Relaxed structures: HfPt2Se5Te

In HfPt2Se5Te, a fraction x of the Se atoms was replaced by S. Every composition used one cell of 9 atoms with 5 of these sites, and the atoms and the lattice relaxed.

HfPt2Se5Te (Cm), relaxed in r2SCAN+D3(BJ) (VASP):
{"group": "Cm", "cell": {"a": 18.858, "b": 3.755, "c": 6.029, "beta": 91.35}, "sites": [["Hf", "2a", 0.3488, 0, 0.0219], ["Pt", "2a", 0.1625, 0.5, 0.9868], ["Pt", "2a", 0.4948, 0.5, 0.0077], ["Se", "2a", 0.0534, 0.5, 0.2224], ["Se", "2a", 0.1031, 0, 0.7775], ["Se", "2a", 0.2175, 0, 0.2105], ["Se", "2a", 0.392, 0.5, 0.2935], ["Se", "2a", 0.4519, 0, 0.7505], ["Te", "2a", 0.2758, 0.5, 0.7292]]}

HfPt2Se5Te (Cm), relaxed in PBE+D3(BJ) (VASP):
{"group": "Cm", "cell": {"a": 18.774, "b": 3.756, "c": 5.807, "beta": 91.85}, "sites": [["Hf", "2a", 0.3516, 0, 0.0229], ["Pt", "2a", 0.1622, 0.5, 0.984], ["Pt", "2a", 0.4928, 0.5, 0.0098], ["Se", "2a", 0.0534, 0.5, 0.2327], ["Se", "2a", 0.1015, 0, 0.7661], ["Se", "2a", 0.219, 0, 0.2166], ["Se", "2a", 0.3911, 0.5, 0.3126], ["Se", "2a", 0.4521, 0, 0.7352], ["Te", "2a", 0.2763, 0.5, 0.7201]]}

HfPt2Se5Te (Cm), relaxed in optB88-vdW (CP2K):
{"group": "Cm", "cell": {"a": 19.144, "b": 3.8, "c": 6.146, "beta": 91.37}, "sites": [["Hf", "2a", 0.3496, 0, 0.0209], ["Pt", "2a", 0.1627, 0.5, 0.9881], ["Pt", "2a", 0.494, 0.5, 0.008], ["Se", "2a", 0.0534, 0.5, 0.2243], ["Se", "2a", 0.1029, 0, 0.7775], ["Se", "2a", 0.2188, 0, 0.2113], ["Se", "2a", 0.3911, 0.5, 0.2916], ["Se", "2a", 0.451, 0, 0.7489], ["Te", "2a", 0.2764, 0.5, 0.7295]]}

HfPt2Se3S2Te (Cm), relaxed in PBE+D3(BJ) (VASP):
{"group": "Cm", "cell": {"a": 18.494, "b": 3.675, "c": 5.811, "beta": 93.41}, "sites": [["Hf", "2a", 0.3499, 0, 0.0265], ["Pt", "2a", 0.1642, 0.5, 0.9794], ["Pt", "2a", 0.4923, 0.5, 0.0144], ["S", "2a", 0.2215, 0, 0.1888], ["S", "2a", 0.4485, 0, 0.7653], ["Se", "2a", 0.0575, 0.5, 0.2386], ["Se", "2a", 0.0986, 0, 0.764], ["Se", "2a", 0.3927, 0.5, 0.3216], ["Te", "2a", 0.2748, 0.5, 0.7015]]}

HfPt2Se3S2Te (Cm), relaxed in optB88-vdW (CP2K):
{"group": "Cm", "cell": {"a": 18.795, "b": 3.727, "c": 6.105, "beta": 94.05}, "sites": [["Hf", "2a", 0.3481, 0, 0.024], ["Pt", "2a", 0.1647, 0.5, 0.982], ["Pt", "2a", 0.4934, 0.5, 0.0143], ["S", "2a", 0.2225, 0, 0.1851], ["S", "2a", 0.4464, 0, 0.7776], ["Se", "2a", 0.0591, 0.5, 0.2315], ["Se", "2a", 0.0984, 0, 0.7732], ["Se", "2a", 0.3935, 0.5, 0.3033], ["Te", "2a", 0.2739, 0.5, 0.709]]}

HfPt2Se2S3Te (Cm), relaxed in PBE+D3(BJ) (VASP):
{"group": "Cm", "cell": {"a": 18.345, "b": 3.647, "c": 5.797, "beta": 93.4}, "sites": [["Hf", "2a", 0.3495, 0, 0.0213], ["Pt", "2a", 0.163, 0.5, 0.9895], ["Pt", "2a", 0.4943, 0.5, 0.0195], ["S", "2a", 0.0995, 0, 0.8007], ["S", "2a", 0.2224, 0, 0.1942], ["S", "2a", 0.3919, 0.5, 0.2853], ["Se", "2a", 0.0576, 0.5, 0.2581], ["Se", "2a", 0.4509, 0, 0.7336], ["Te", "2a", 0.2709, 0.5, 0.6977]]}

HfPt2Se2S3Te (Cm), relaxed in optB88-vdW (CP2K):
{"group": "Cm", "cell": {"a": 18.647, "b": 3.696, "c": 6.075, "beta": 93.47}, "sites": [["Hf", "2a", 0.3475, 0, 0.0178], ["Pt", "2a", 0.1637, 0.5, 0.9948], ["Pt", "2a", 0.4955, 0.5, 0.0177], ["S", "2a", 0.1007, 0, 0.8096], ["S", "2a", 0.2234, 0, 0.1932], ["S", "2a", 0.3916, 0.5, 0.2658], ["Se", "2a", 0.0577, 0.5, 0.2515], ["Se", "2a", 0.4499, 0, 0.7443], ["Te", "2a", 0.2701, 0.5, 0.7054]]}

HfPt2SeS4Te (Cm), relaxed in PBE+D3(BJ) (VASP):
{"group": "Cm", "cell": {"a": 18.329, "b": 3.616, "c": 5.713, "beta": 92.91}, "sites": [["Hf", "2a", 0.3517, 0, 0.0233], ["Pt", "2a", 0.1626, 0.5, 0.9825], ["Pt", "2a", 0.4934, 0.5, 0.0159], ["S", "2a", 0.0988, 0, 0.7893], ["S", "2a", 0.2216, 0, 0.1914], ["S", "2a", 0.3923, 0.5, 0.2941], ["S", "2a", 0.4503, 0, 0.7541], ["Se", "2a", 0.0567, 0.5, 0.2562], ["Te", "2a", 0.2728, 0.5, 0.6931]]}

HfPt2SeS4Te (Cm), relaxed in optB88-vdW (CP2K):
{"group": "Cm", "cell": {"a": 18.571, "b": 3.665, "c": 5.986, "beta": 93.19}, "sites": [["Hf", "2a", 0.3502, 0, 0.0191], ["Pt", "2a", 0.1631, 0.5, 0.9873], ["Pt", "2a", 0.4941, 0.5, 0.0152], ["S", "2a", 0.0994, 0, 0.7981], ["S", "2a", 0.2227, 0, 0.1898], ["S", "2a", 0.3918, 0.5, 0.2762], ["S", "2a", 0.4492, 0, 0.7636], ["Se", "2a", 0.0571, 0.5, 0.2502], ["Te", "2a", 0.2722, 0.5, 0.7005]]}

HfPt2S5Te (Cm), relaxed in PBE+D3(BJ) (VASP):
{"group": "Cm", "cell": {"a": 18.212, "b": 3.59, "c": 5.689, "beta": 92.32}, "sites": [["Hf", "2a", 0.3515, 0, 0.0333], ["Pt", "2a", 0.1611, 0.5, 0.9821], ["Pt", "2a", 0.4949, 0.5, 0.0156], ["S", "2a", 0.0548, 0.5, 0.231], ["S", "2a", 0.0995, 0, 0.7796], ["S", "2a", 0.2192, 0, 0.1972], ["S", "2a", 0.3942, 0.5, 0.3036], ["S", "2a", 0.4506, 0, 0.7577], ["Te", "2a", 0.2742, 0.5, 0.6999]]}

HfPt2S5Te (Cm), relaxed in optB88-vdW (CP2K):
{"group": "Cm", "cell": {"a": 18.456, "b": 3.636, "c": 5.948, "beta": 92.7}, "sites": [["Hf", "2a", 0.35, 0, 0.0306], ["Pt", "2a", 0.1615, 0.5, 0.9854], ["Pt", "2a", 0.4957, 0.5, 0.0149], ["S", "2a", 0.0558, 0.5, 0.2258], ["S", "2a", 0.0998, 0, 0.7872], ["S", "2a", 0.2201, 0, 0.1953], ["S", "2a", 0.3941, 0.5, 0.2869], ["S", "2a", 0.4491, 0, 0.7675], ["Te", "2a", 0.2738, 0.5, 0.7063]]}
